Relaxed structures: NiBiAsO5

In NiBiAsO5, one Ni atom in 4 was replaced by Co or Ag. All runs used one cell of 32 atoms, in which the atoms and the lattice relaxed.

NiBiAsO5 (P-1), spin-polarized, relaxed in HSE06:
{"group": "P-1", "cell": {"a": 5.263, "b": 6.745, "c": 6.869, "alpha": 111.45, "beta": 106.73, "gamma": 96.12}, "sites": [["As", "2i", 0.3406, 0.3117, 0.6094], ["Bi", "2i", 0.1015, 0.2656, 0.0404], ["Ni", "2i", 0.3336, 0.8672, 0.7387], ["O", "2i", 0.0826, 0.2721, 0.3751], ["O", "2i", 0.2358, 0.1556, 0.7291], ["O", "2i", 0.2675, 0.9983, 0.0455], ["O", "2i", 0.3732, 0.7401, 0.4349], ["O", "2i", 0.4175, 0.581, 0.7915]]}

NiBiAsO5 (P-1), spin-polarized, relaxed in PBEsol:
{"group": "P-1", "cell": {"a": 5.209, "b": 6.683, "c": 6.819, "alpha": 111.67, "beta": 106.66, "gamma": 95.78}, "sites": [["As", "2i", 0.3398, 0.3118, 0.6098], ["Bi", "2i", 0.0962, 0.2705, 0.0377], ["Ni", "2i", 0.3344, 0.8649, 0.7425], ["O", "2i", 0.0763, 0.2743, 0.373], ["O", "2i", 0.2317, 0.1465, 0.7257], ["O", "2i", 0.2726, 0.9981, 0.0482], ["O", "2i", 0.3637, 0.7344, 0.4332], ["O", "2i", 0.4118, 0.5851, 0.8024]]}

NiBiAsO5 (P-1), spin-polarized, relaxed in r2SCAN+rVV10:
{"group": "P-1", "cell": {"a": 5.199, "b": 6.684, "c": 6.783, "alpha": 111.26, "beta": 107.55, "gamma": 95.35}, "sites": [["As", "2i", 0.3436, 0.313, 0.6123], ["Bi", "2i", 0.0875, 0.2657, 0.0294], ["Ni", "2i", 0.3312, 0.8627, 0.7383], ["O", "2i", 0.0823, 0.2776, 0.3734], ["O", "2i", 0.2306, 0.1474, 0.723], ["O", "2i", 0.2711, 0.9997, 0.0496], ["O", "2i", 0.3608, 0.7372, 0.4262], ["O", "2i", 0.4151, 0.5824, 0.8015]]}

NiBiAsO5 (P-1), spin-polarized, relaxed in HSEsol:
{"group": "P-1", "cell": {"a": 5.191, "b": 6.661, "c": 6.785, "alpha": 111.46, "beta": 106.94, "gamma": 95.8}, "sites": [["As", "2i", 0.3412, 0.3122, 0.6105], ["Bi", "2i", 0.0956, 0.2666, 0.037], ["Ni", "2i", 0.3329, 0.8655, 0.7395], ["O", "2i", 0.0816, 0.2734, 0.3739], ["O", "2i", 0.2341, 0.1521, 0.7275], ["O", "2i", 0.2686, 0.9989, 0.0473], ["O", "2i", 0.3678, 0.7378, 0.4323], ["O", "2i", 0.4159, 0.5825, 0.7959]]}

Co substituting for Ni in NiBiAsO5 (P-1), 1 in 4, spin-polarized, relaxed in PBEsol:
32
Lattice="3.2104 -2.711 5.9749 -2.6685 3.9773 5.8951 -4.5645 -6.6478 0.0055" pbc="T T T"
O -2.176 -4.431 1.187
O -1.66 -1.713 1.628
O -0.532 0.829 2.219
As -2.346 -3.125 2.314
O -4.008 -2.893 2.557
O -2.553 -6.438 3.378
As -4.211 -6.232 3.628
O -1.481 -3.52 3.732
O -0.345 -0.991 4.308
Co -4.872 -2.869 4.364
Ni 0.341 -2.907 4.428
O -4.386 -4.934 4.761
O -3.326 -2.543 5.643
Bi -2.256 -4.39 5.731
O 1.881 -2.567 5.683
Bi -2.92 2.278 5.68
Bi -1.115 -7.67 6.2
O -5.912 -2.82 6.203
O -0.678 -2.838 6.239
Bi -1.756 -0.995 6.151
O 0.385 -0.469 7.122
Ni -4.364 -2.481 7.448
Ni 0.857 -2.497 7.492
O -3.682 -4.404 7.561
O -2.547 -1.86 8.141
As 0.186 0.837 8.247
O -1.475 1.035 8.486
O -0.013 -2.451 9.316
As -1.674 -2.245 9.557
O -3.499 -6.199 9.666
O -2.367 -3.654 10.247
O -1.856 -0.945 10.691

Co substituting for Ni in NiBiAsO5 (P-1), 1 in 4, spin-polarized, relaxed in r2SCAN:
32
Lattice="3.2075 -2.7101 5.9716 -2.7006 4.0111 5.9262 -4.5871 -6.6804 0.0042" pbc="T T T"
O -2.202 -4.44 1.209
O -1.674 -1.741 1.633
O -0.523 0.836 2.237
As -2.364 -3.137 2.312
O -4.01 -2.886 2.546
O -2.598 -6.483 3.384
As -4.239 -6.253 3.638
O -1.521 -3.525 3.73
O -0.351 -0.96 4.319
Co -4.909 -2.874 4.358
Ni 0.328 -2.902 4.412
O -4.397 -4.957 4.749
O -3.348 -2.553 5.668
O 1.884 -2.57 5.691
Bi -2.956 2.323 5.723
Bi -2.286 -4.381 5.755
Bi -1.135 -7.711 6.186
O -5.973 -2.811 6.229
O -0.714 -2.831 6.245
Bi -1.784 -1.006 6.155
O 0.333 -0.447 7.169
Ni -4.407 -2.483 7.49
Ni 0.838 -2.499 7.521
O -3.73 -4.434 7.579
O -2.563 -1.848 8.17
As 0.151 0.863 8.264
O -1.492 1.094 8.502
O -0.066 -2.475 9.342
As -1.709 -2.234 9.582
O -3.58 -6.2 9.68
O -2.418 -3.617 10.266
O -1.87 -0.929 10.687

Co substituting for Ni in NiBiAsO5 (P-1), 1 in 4, spin-polarized, relaxed in r2SCAN+rVV10:
32
Lattice="3.1452 -2.6619 5.896 -2.6951 4.0175 5.9118 -4.5693 -6.6696 -0.0066" pbc="T T T"
O -2.188 -4.413 1.161
O -1.664 -1.719 1.638
O -0.524 0.862 2.215
As -2.37 -3.125 2.273
O -4.019 -2.867 2.478
O -2.588 -6.46 3.368
As -4.232 -6.22 3.607
O -1.551 -3.518 3.7
Co -4.88 -2.836 4.315
O -0.377 -0.946 4.269
Ni 0.287 -2.88 4.358
O -4.402 -4.929 4.718
O -3.369 -2.541 5.626
O 1.833 -2.528 5.613
Bi -2.288 -4.361 5.738
Bi -2.917 2.332 5.75
Bi -1.206 -7.64 6.069
Bi -1.828 -0.97 6.071
O -5.962 -2.773 6.205
O -0.751 -2.794 6.195
O 0.289 -0.406 7.09
Ni -4.409 -2.442 7.449
O -3.741 -4.39 7.537
Ni 0.791 -2.445 7.451
O -2.579 -1.782 8.102
As 0.106 0.889 8.2
O -1.538 1.134 8.424
O -0.096 -2.446 9.289
As -1.739 -2.178 9.516
O -3.616 -6.18 9.601
O -2.472 -3.563 10.164
O -1.907 -0.887 10.63

Co substituting for Ni in NiBiAsO5 (P-1), 1 in 4, spin-polarized, relaxed in HSEsol:
32
Lattice="3.1767 -2.6873 5.9291 -2.6867 3.9872 5.895 -4.5385 -6.6219 0.0027" pbc="T T T"
O -2.177 -4.406 1.205
O -1.656 -1.729 1.616
O -0.52 0.821 2.217
As -2.34 -3.112 2.292
O -3.972 -2.869 2.512
O -2.57 -6.422 3.351
As -4.196 -6.192 3.61
O -1.519 -3.484 3.71
Co -4.847 -2.803 4.327
O -0.348 -0.939 4.304
Ni 0.321 -2.871 4.385
O -4.343 -4.894 4.696
O -3.324 -2.538 5.646
Bi -2.275 -4.342 5.71
O 1.871 -2.547 5.654
Bi -2.932 2.325 5.695
Bi -1.77 -0.996 6.124
Bi -1.122 -7.639 6.156
O -5.93 -2.761 6.192
O -0.721 -2.803 6.2
O 0.301 -0.451 7.139
Ni -4.37 -2.457 7.445
O -3.698 -4.404 7.527
Ni 0.825 -2.483 7.47
O -2.539 -1.824 8.115
As 0.142 0.853 8.222
O -1.486 1.089 8.464
O -0.076 -2.462 9.276
As -1.7 -2.2 9.521
O -3.551 -6.15 9.626
O -2.411 -3.559 10.214
O -1.844 -0.901 10.608

Ag substituting for Ni in NiBiAsO5 (P-1), 1 in 4, spin-polarized, relaxed in HSE06:
32
Lattice="3.3139 -2.8456 6.0565 -2.7524 4.1342 5.9557 -4.5429 -6.7908 0" pbc="T T T"
O -2.101 -4.528 1.214
O -1.677 -1.809 1.623
As -2.276 -3.237 2.309
O -0.538 0.769 2.329
O -3.937 -3.067 2.49
O -2.53 -6.651 3.326
As -4.144 -6.458 3.673
O -1.474 -3.592 3.751
Ag -4.889 -2.807 4.376
O -0.27 -1.067 4.355
Ni 0.423 -2.977 4.464
O -4.25 -5.251 4.855
Bi -3.049 2.478 5.72
Bi -2.253 -4.486 5.773
O 1.993 -2.673 5.834
O -3.252 -2.644 5.756
Bi -1.647 -1.067 6.222
O -0.641 -2.905 6.306
O -5.967 -2.733 6.263
Bi -0.993 -7.908 6.398
O 0.336 -0.49 7.308
Ni -4.345 -2.514 7.531
O -3.645 -4.558 7.621
Ni 0.895 -2.658 7.642
O -2.51 -1.828 8.224
As 0.163 0.877 8.327
O -1.461 1.155 8.564
O -0.108 -2.632 9.416
As -1.707 -2.211 9.662
O -3.563 -6.304 9.754
O -2.572 -3.423 10.418
O -1.715 -0.836 10.69

Ag substituting for Ni in NiBiAsO5 (P-1), 1 in 4, spin-polarized, relaxed in r2SCAN:
32
Lattice="3.2727 -2.8043 6.0206 -2.726 4.1025 5.938 -4.5459 -6.7665 -0.0023" pbc="T T T"
O -2.057 -4.5 1.158
O -1.661 -1.772 1.632
As -2.264 -3.226 2.278
O -0.561 0.795 2.323
O -3.939 -3.073 2.426
O -2.537 -6.584 3.33
As -4.165 -6.418 3.666
O -1.476 -3.587 3.733
Ag -4.877 -2.811 4.346
O -0.292 -1.076 4.316
Ni 0.399 -2.965 4.445
O -4.3 -5.234 4.877
O -3.249 -2.621 5.73
Bi -2.992 2.427 5.73
Bi -2.238 -4.477 5.764
O 1.955 -2.633 5.785
Bi -1.68 -1.031 6.17
Bi -1.067 -7.831 6.341
O -0.653 -2.889 6.283
O -5.951 -2.742 6.277
O 0.347 -0.486 7.247
Ni -4.34 -2.487 7.503
O -3.646 -4.512 7.607
Ni 0.868 -2.608 7.6
O -2.52 -1.799 8.186
As 0.153 0.878 8.282
O -1.483 1.151 8.509
O -0.109 -2.621 9.392
As -1.72 -2.199 9.627
O -3.583 -6.3 9.708
O -2.606 -3.427 10.346
O -1.744 -0.835 10.682

Ag substituting for Ni in NiBiAsO5 (P-1), 1 in 4, spin-polarized, relaxed in r2SCAN+rVV10:
32
Lattice="3.2125 -2.7571 5.9485 -2.7066 4.0835 5.9071 -4.5401 -6.7488 -0.005" pbc="T T T"
O -2.055 -4.472 1.117
O -1.649 -1.75 1.634
As -2.276 -3.208 2.243
O -0.56 0.827 2.303
O -3.952 -3.041 2.367
O -2.54 -6.546 3.33
As -4.175 -6.383 3.646
O -1.501 -3.582 3.698
Ag -4.873 -2.822 4.306
O -0.325 -1.067 4.257
Ni 0.362 -2.944 4.39
O -4.328 -5.219 4.872
Bi -2.229 -4.453 5.738
O -3.258 -2.601 5.675
O 1.907 -2.596 5.704
Bi -2.944 2.399 5.731
Bi -1.723 -1 6.087
Bi -1.146 -7.764 6.232
O -0.685 -2.86 6.231
O -5.939 -2.739 6.252
O 0.324 -0.464 7.157
Ni 0.829 -2.557 7.529
Ni -4.338 -2.464 7.457
O -3.653 -4.473 7.56
O -2.526 -1.759 8.114
As 0.121 0.892 8.197
O -1.517 1.17 8.408
O -0.122 -2.593 9.337
As -1.736 -2.172 9.555
O 0.918 0.461 9.626
O -2.637 -3.41 10.237
O -1.778 -0.822 10.622

Ag substituting for Ni in NiBiAsO5 (P-1), 1 in 4, spin-polarized, relaxed in HSEsol:
32
Lattice="3.2522 -2.7898 5.9758 -2.7078 4.0689 5.8873 -4.5017 -6.7064 0.0008" pbc="T T T"
O -2.061 -4.468 1.167
O -1.655 -1.764 1.614
As -2.251 -3.198 2.272
O -0.543 0.78 2.297
O -3.909 -3.044 2.443
O -2.505 -6.54 3.299
As -4.117 -6.368 3.636
O -1.461 -3.56 3.709
Ag -4.841 -2.794 4.325
O -0.288 -1.066 4.287
Ni 0.399 -2.942 4.413
O -4.239 -5.189 4.833
Bi -2.212 -4.437 5.716
O -3.22 -2.604 5.674
O 1.949 -2.62 5.744
Bi -2.978 2.415 5.678
Bi -1.662 -1.029 6.126
O -0.651 -2.863 6.235
O -5.903 -2.714 6.206
Bi -1.04 -7.774 6.298
O 0.34 -0.488 7.196
Ni -4.298 -2.472 7.436
O -3.611 -4.479 7.538
Ni 0.869 -2.59 7.54
O -2.491 -1.791 8.115
As 0.156 0.868 8.217
O -1.466 1.133 8.446
O -0.101 -2.587 9.313
As -1.7 -2.181 9.547
O -3.541 -6.239 9.639
O -2.568 -3.401 10.274
O -1.722 -0.828 10.589
